Relaxed structures: Ga2Al3N2P3

One point defect at a time was put into Ga2Al3N2P3: Ga-on-Al antisite (site 2 of 3); P vacancy (site 1 of 3); Ga vacancy (next to 3 N and 1 P). The perfect cell has 30 atoms. Its lattice was held, and the atoms relaxed.

Ga2Al3N2P3 (P1), relaxed in r2SCAN+rVV10:
30
Lattice="-1.3542 3.5525 4.7237 1.3542 7.105 -4.7237 -8.0763 -1.7762 -4.8058" pbc="T T T"
N -5.451 5.328 -8.008
Ga -5.837 3.552 -6.963
N -7.589 3.553 -5.957
N -7.589 7.105 -5.957
Ga -2.191 7.105 -5.528
P -4.457 3.552 -5.084
P -4.457 7.104 -5.084
Al -7.753 1.776 -4.957
Al -7.753 5.329 -4.957
P -0.494 7.106 -3.971
Al -4.955 1.776 -3.712
Al -4.955 5.328 -3.712
Al -4.955 8.881 -3.712
N -6.805 1.776 -3.285
N -6.805 5.328 -3.285
Al -0.816 5.329 -2.548
Al -0.816 8.882 -2.548
Ga -7.191 0 -2.24
P -3.159 1.776 -2.181
Ga -7.191 3.552 -2.24
P -3.159 5.329 -2.181
P -3.159 8.881 -2.181
N -8.944 3.553 -1.234
Ga -3.545 3.552 -0.805
Ga -3.545 7.105 -0.805
P -5.811 3.552 -0.36
Al -9.107 1.776 -0.234
P -1.849 3.553 0.752
P -1.849 7.106 0.752
Al -2.17 5.329 2.175

A neutral Ga-on-Al antisite (site 2 of 3) in Ga2Al3N2P3 (P1), 30-atom cell, relaxed in r2SCAN:
30
Lattice="-1.3609 3.5598 4.7388 1.3609 7.1196 -4.7388 -8.0825 -1.7799 -4.8115" pbc="T T T"
N -5.448 5.337 -8.026
Ga -5.839 3.548 -6.98
N -7.599 3.561 -5.967
N -7.594 7.118 -5.968
Ga -2.182 7.123 -5.55
P -4.455 3.54 -5.099
P -4.449 7.137 -5.097
Al -7.764 1.781 -4.959
Al -7.763 5.337 -4.963
P -0.492 7.12 -3.981
Al -4.961 1.776 -3.714
Ga -4.904 5.338 -3.749
Al -4.96 8.903 -3.715
N -6.811 1.782 -3.287
N -6.838 5.339 -3.282
Al -0.814 5.34 -2.559
Al -0.813 8.899 -2.557
Ga -7.199 -0.001 -2.237
P -3.162 1.784 -2.184
Ga -7.2 3.572 -2.237
P -3.163 5.337 -2.166
P -3.161 8.899 -2.183
N -8.961 3.561 -1.226
Ga -3.554 3.555 -0.799
Ga -3.55 7.122 -0.806
P -5.822 3.56 -0.352
Al -9.122 1.781 -0.222
P -1.856 3.561 0.761
P -1.856 7.12 0.757
Al -2.175 5.342 2.183

A neutral Ga-on-Al antisite (site 2 of 3) in Ga2Al3N2P3 (P1), 30-atom cell, relaxed in PBEsol:
30
Lattice="-1.3522 3.5511 4.7167 1.3521 7.1021 -4.7167 -8.0972 -1.7755 -4.8083" pbc="T T T"
N -5.481 5.324 -7.996
Ga -5.861 3.54 -6.975
N -7.604 3.552 -5.954
N -7.598 7.101 -5.953
Ga -2.198 7.106 -5.52
P -4.473 3.529 -5.095
P -4.465 7.122 -5.093
Al -7.768 1.777 -4.966
Al -7.767 5.324 -4.97
P -0.494 7.102 -3.972
Al -4.981 1.77 -3.696
Ga -4.924 5.325 -3.74
Al -4.979 8.882 -3.696
N -6.835 1.778 -3.28
N -6.856 5.326 -3.279
Al -0.821 5.326 -2.538
Al -0.815 8.878 -2.536
Ga -7.211 -0.001 -2.254
Ga -7.212 3.563 -2.255
P -3.165 1.781 -2.19
P -3.171 5.323 -2.172
P -3.164 8.876 -2.187
N -8.956 3.553 -1.233
Ga -3.564 3.546 -0.791
Ga -3.559 7.103 -0.798
P -5.832 3.55 -0.37
Al -9.116 1.777 -0.25
P -1.849 3.553 0.747
P -1.848 7.103 0.744
Al -2.169 5.329 2.182

A neutral P vacancy (site 1 of 3) in Ga2Al3N2P3 (P1), 30-atom cell, spin-polarized, relaxed in r2SCAN:
29
Lattice="-1.3609 3.5598 4.7388 1.3609 7.1196 -4.7388 -8.0825 -1.7799 -4.8115" pbc="T T T"
N -5.419 5.343 -8.036
Ga -5.793 3.564 -6.944
N -7.517 7.121 -5.979
N -7.577 3.565 -5.945
Ga -2.447 7.11 -5.432
Al -7.764 1.783 -4.981
P -4.463 3.711 -5.016
Al -7.739 5.318 -4.928
P -0.513 7.123 -4.014
Al -4.919 1.761 -3.752
Al -4.902 8.556 -3.754
Al -4.912 5.705 -3.748
N -6.779 1.733 -3.302
N -6.771 5.379 -3.276
Al -0.835 8.896 -2.552
Ga -7.3 -0.018 -2.453
Al -0.796 5.37 -2.54
Ga -7.149 3.585 -2.229
P -3.153 5.379 -2.177
P -3.193 1.704 -2.15
P -3.191 8.931 -2.135
N -8.943 3.558 -1.24
Ga -3.563 3.551 -0.865
Ga -3.549 7.135 -0.768
P -5.814 3.404 -0.323
Al -9.11 1.795 -0.24
P -1.861 3.551 0.737
P -1.846 7.127 0.795
Al -2.186 5.315 2.187

A neutral P vacancy (site 1 of 3) in Ga2Al3N2P3 (P1), 30-atom cell, spin-polarized, relaxed in PBEsol (doubtful):
29
Lattice="-1.3522 3.5511 4.7167 1.3521 7.1021 -4.7167 -8.0972 -1.7755 -4.8083" pbc="T T T"
N -5.433 5.311 -8.019
Ga -5.805 3.55 -6.942
N -7.529 7.105 -5.958
N -7.575 3.555 -5.934
Ga -2.483 7.1 -5.333
Al -7.77 1.78 -4.991
P -4.474 3.695 -5.014
Al -7.746 5.305 -4.936
P -0.507 7.121 -3.988
Al -4.895 8.535 -3.752
Al -4.937 1.753 -3.738
Al -4.915 5.684 -3.749
N -6.803 1.734 -3.299
N -6.778 5.367 -3.282
Ga -7.357 -0.025 -2.507
Al -0.789 5.359 -2.523
Al -0.855 8.887 -2.513
Ga -7.158 3.571 -2.257
P -3.147 5.366 -2.197
P -3.213 1.677 -2.131
P -3.215 8.942 -2.117
N -8.938 3.55 -1.253
Ga -3.571 3.548 -0.869
Ga -3.553 7.113 -0.777
Al -9.1 1.789 -0.269
P -5.823 3.397 -0.344
P -1.861 3.542 0.723
P -1.844 7.107 0.782
Al -2.189 5.298 2.189

A neutral Ga vacancy (next to 3 N and 1 P) in Ga2Al3N2P3 (P1), 30-atom cell, spin-polarized, relaxed in r2SCAN:
29
Lattice="-1.3609 3.5598 4.7388 1.3609 7.1196 -4.7388 -8.0825 -1.7799 -4.8115" pbc="T T T"
N -5.373 4.999 -8.146
Ga -5.832 3.524 -7.024
N -7.6 3.582 -6.008
Ga -2.25 7.087 -5.551
P -4.536 7.081 -5.246
P -4.416 3.573 -5.127
Al -7.749 5.35 -4.969
Al -7.713 1.848 -4.941
P -0.518 7.126 -4.024
Al -4.984 5.357 -3.741
Al -4.984 8.859 -3.725
Al -4.972 1.824 -3.638
N -6.731 2.17 -3.408
N -6.806 5.337 -3.28
Al -0.805 5.346 -2.567
Al -0.726 8.884 -2.523
Ga -7.191 3.622 -2.25
P -3.163 5.319 -2.202
P -3.129 8.871 -2.247
P -3.15 1.804 -2.142
N -8.928 3.59 -1.179
N 0.246 8.849 -0.977
Ga -3.527 7.115 -0.798
Ga -3.571 3.574 -0.715
P -5.836 3.594 -0.309
Al -9.083 1.677 -0.211
P -1.831 3.58 0.79
P -1.866 7.076 0.774
Al -2.156 5.334 2.282

A neutral Ga vacancy (next to 3 N and 1 P) in Ga2Al3N2P3 (P1), 30-atom cell, spin-polarized, relaxed in PBEsol (doubtful):
29
Lattice="-1.3522 3.5511 4.7167 1.3521 7.1021 -4.7167 -8.0972 -1.7755 -4.8083" pbc="T T T"
N -5.357 4.957 -8.144
Ga -5.84 3.51 -7.006
N -7.599 3.582 -5.996
P -4.638 7.03 -5.442
Ga -2.323 7.081 -5.449
P -4.431 3.547 -5.091
Al -7.739 5.349 -4.976
Al -7.72 1.848 -4.944
P -0.514 7.128 -4.014
Al -4.972 5.409 -3.758
Al -4.943 8.749 -3.743
Al -5.014 1.774 -3.574
N -6.77 2.161 -3.398
N -6.802 5.334 -3.282
Al -0.802 5.345 -2.548
Al -0.758 8.874 -2.488
Ga -7.196 3.63 -2.269
P -3.159 5.315 -2.216
P -3.153 8.882 -2.212
P -3.162 1.791 -2.111
N -8.917 3.584 -1.176
N 0.238 8.837 -0.971
Ga -3.527 7.094 -0.786
Ga -3.582 3.592 -0.719
P -5.845 3.569 -0.323
Al -9.053 1.675 -0.247
P -1.837 3.583 0.777
P -1.852 7.048 0.775
Al -2.16 5.317 2.307

A neutral Ga vacancy (next to 3 N and 1 P) in Ga2Al3N2P3 (P1), 30-atom cell, spin-polarized, relaxed in r2SCAN+rVV10:
29
Lattice="-1.3542 3.5525 4.7237 1.3542 7.105 -4.7237 -8.0763 -1.7762 -4.8058" pbc="T T T"
N -5.366 4.989 -8.125
Ga -5.827 3.512 -7.004
N -7.59 3.576 -5.995
Ga -2.279 7.072 -5.531
P -4.581 7.059 -5.298
P -4.413 3.56 -5.11
Al -7.733 5.336 -4.962
Al -7.706 1.841 -4.929
P -0.526 7.111 -4.02
Al -4.975 5.363 -3.743
Al -4.966 8.819 -3.728
Al -4.978 1.814 -3.62
N -6.735 2.154 -3.393
N -6.795 5.327 -3.274
Al -0.803 5.338 -2.556
Al -0.724 8.868 -2.516
Ga -7.181 3.615 -2.249
P -3.157 5.312 -2.205
P -3.121 8.855 -2.241
P -3.149 1.799 -2.136
N -8.915 3.582 -1.177
N 0.253 8.836 -0.97
Ga -3.521 7.101 -0.794
Ga -3.569 3.573 -0.717
P -5.829 3.586 -0.312
Al -9.065 1.689 -0.22
P -1.829 3.578 0.783
P -1.856 7.061 0.771
Al -2.152 5.324 2.282
